Relaxed structures: CdHgTe2

One point defect at a time was put into CdHgTe2: Cd vacancy; Hg-on-Cd antisite; Te vacancy (next to 1 Cd and 3 Hg). The perfect cell has 36 atoms. Its lattice was held, and the atoms relaxed.

A neutral Cd vacancy in CdHgTe2 (P3m1), 36-atom cell, relaxed in r2SCAN (VASP):
{"group": "R3m", "cell": {"a": 13.919, "c": 22.818}, "sites": [["Cd", "3a", 0, 0, 0.0551], ["Cd", "3a", 0, 0, 0.3893], ["Cd", "18c", 0.0083, 0.3368, 0.391], ["Hg", "9b", 0.2078, 0.1039, 0.5558], ["Hg", "9b", 0.2209, 0.4417, 0.8886], ["Hg", "9b", 0.2215, 0.4429, 0.5486], ["Te", "3a", 0, 0, 0.2639], ["Te", "3a", 0, 0, 0.611], ["Te", "3a", 0, 0, 0.9305], ["Te", "9b", 0.2039, 0.102, 0.7604], ["Te", "9b", 0.2217, 0.4434, 0.7637], ["Te", "9b", 0.222, 0.4441, 0.0976], ["Te", "18c", 0.0005, 0.3318, 0.5979]]}

A neutral Hg-on-Cd antisite in CdHgTe2 (P3m1), 36-atom cell, relaxed in r2SCAN (VASP):
{"group": "R3m", "cell": {"a": 13.919, "c": 22.818}, "sites": [["Cd", "3a", 0, 0, 0.0558], ["Cd", "3a", 0, 0, 0.3891], ["Cd", "18c", 0.0002, 0.3334, 0.7225], ["Hg", "3a", 0, 0, 0.7225], ["Hg", "9b", 0.2221, 0.1111, 0.5552], ["Hg", "9b", 0.2222, 0.1111, 0.8888], ["Hg", "9b", 0.2222, 0.4443, 0.8887], ["Te", "3a", 0, 0, 0.2641], ["Te", "3a", 0, 0, 0.5973], ["Te", "3a", 0, 0, 0.9309], ["Te", "9b", 0.222, 0.444, 0.4304], ["Te", "9b", 0.2222, 0.1111, 0.0969], ["Te", "9b", 0.2222, 0.1111, 0.4301], ["Te", "18c", 0.0001, 0.3334, 0.2642]]}

A neutral Te vacancy (next to 1 Cd and 3 Hg) in CdHgTe2 (P3m1), 36-atom cell, relaxed in r2SCAN (VASP):
{"group": "R3m", "cell": {"a": 13.919, "c": 22.818}, "sites": [["Cd", "3a", 0, 0, 0.0571], ["Cd", "3a", 0, 0, 0.3802], ["Cd", "3a", 0, 0, 0.7555], ["Cd", "18c", 0.0014, 0.3335, 0.386], ["Hg", "9b", 0.1514, 0.0757, 0.5522], ["Hg", "9b", 0.2185, 0.437, 0.5647], ["Hg", "9b", 0.2191, 0.4382, 0.8874], ["Te", "3a", 0, 0, 0.2572], ["Te", "3a", 0, 0, 0.9312], ["Te", "9b", 0.2181, 0.109, 0.4279], ["Te", "9b", 0.2193, 0.4385, 0.4348], ["Te", "9b", 0.2209, 0.4418, 0.7618], ["Te", "18c", 0.0184, 0.343, 0.2615]]}
